Monoclinic V2Se5 from first principles

V2Se5 was built from V2O5 (P21/m) by replacing O by Se.

r2SCAN+D3(BJ): meta-GGA DFT (our DFT code), gave the structure
HSE06+D3(BJ): hybrid DFT (our DFT code), relaxed for itself

Computing times, on virtual CPUs of a shared AMD EPYC server
Method | k-points | One run
r2SCAN+D3(BJ) (our DFT code) | 4×8×4 | 2.9 min on 2 CPUs
r2SCAN (our DFT code) | 4×8×4 | 2.7 min on 2 CPUs
TASK (VASP) | 4×8×4 | not given
HSE06+D3(BJ) (our DFT code) | 4×8×4 | 2.7 min on 16 CPUs
One run is the wall time to compute the 14-atom cell from scratch, at fixed geometry with those k-points, plus any analysis of its bands, orbitals and charges, which differs between methods.

An atom moved by 0.8 Å as the cell relaxed, so its bonds may not be those that it was built with. A machine-learned potential finds that this structure, once disturbed, distorts and gains at least 17 meV per atom. r2SCAN+D3(BJ) tends to overstate a metal's moments. HSE06+D3(BJ) (our DFT code): In tests on layered crystals, this functional made a layer's own lattice about 1% too small, and put the layers about 3% too close. HSE06+D3(BJ) tends to make a metal's bands too wide and its moments too large, so a GGA is often nearer to measurement. The density of states is a broadened average over interpolated bands, and can be 20% or more from the value at the Fermi level itself. Bulk V2Se5 was computed with parallel spins. At its relaxed geometry under rVV10, one antiparallel start ends about 25 meV per magnetic atom higher, and no other order was tried. That test may not hold for r2SCAN+D3(BJ), which finds much larger moments.

The crystal is monoclinic (P21/m). Its primitive cell in extended XYZ format, in Å:
14
Lattice="7.731 0 -0.2813 0 4.8535 0 -0.3145 0 8.5644" pbc="T T T"
Se 0.267 3.64 1.261
Se 7.149 1.213 7.022
Se 1.687 3.64 6.022
Se 5.73 1.213 2.261
Se 3.352 3.64 2.916
Se 4.064 1.213 5.367
Se 4.07 3.64 8.38
Se 3.347 1.213 -0.097
Se 6.519 3.64 4.277
Se 0.898 1.213 4.006
V 1.227 3.64 3.461
V 6.19 1.213 4.822
V 5.826 3.64 1.881
V 1.591 1.213 6.402

Formation energy (eV/atom): r2SCAN+D3(BJ) gives −0.492, HSE06+D3(BJ) gives −0.483
Spin moment per atom (μB): r2SCAN+D3(BJ) gives 0.19, HSE06+D3(BJ) gives 0.20
Volume per atom (Å³): r2SCAN+D3(BJ) gives 22.92, HSE06+D3(BJ) gives 21.56
Density of states within 0.4 eV of E_F (states/eV per atom): r2SCAN+D3(BJ) gives 0.37, HSE06+D3(BJ) gives 0.22

It has no band gap in r2SCAN+D3(BJ), and the states at the Fermi level are mainly Se p and V d. It has none in HSE06+D3(BJ) either. LDA in the program VASP disagrees on the density of states within 0.4 eV of E_F, giving 0.60 states/eV per atom. PBEsol+SOC in the program VASP disagrees on the density of states within 0.4 eV of E_F, giving 0.53 states/eV per atom.

At 0 K, r2SCAN+D3(BJ) finds it unstable, with imaginary vibration at the zone centre (down to 106i cm⁻¹).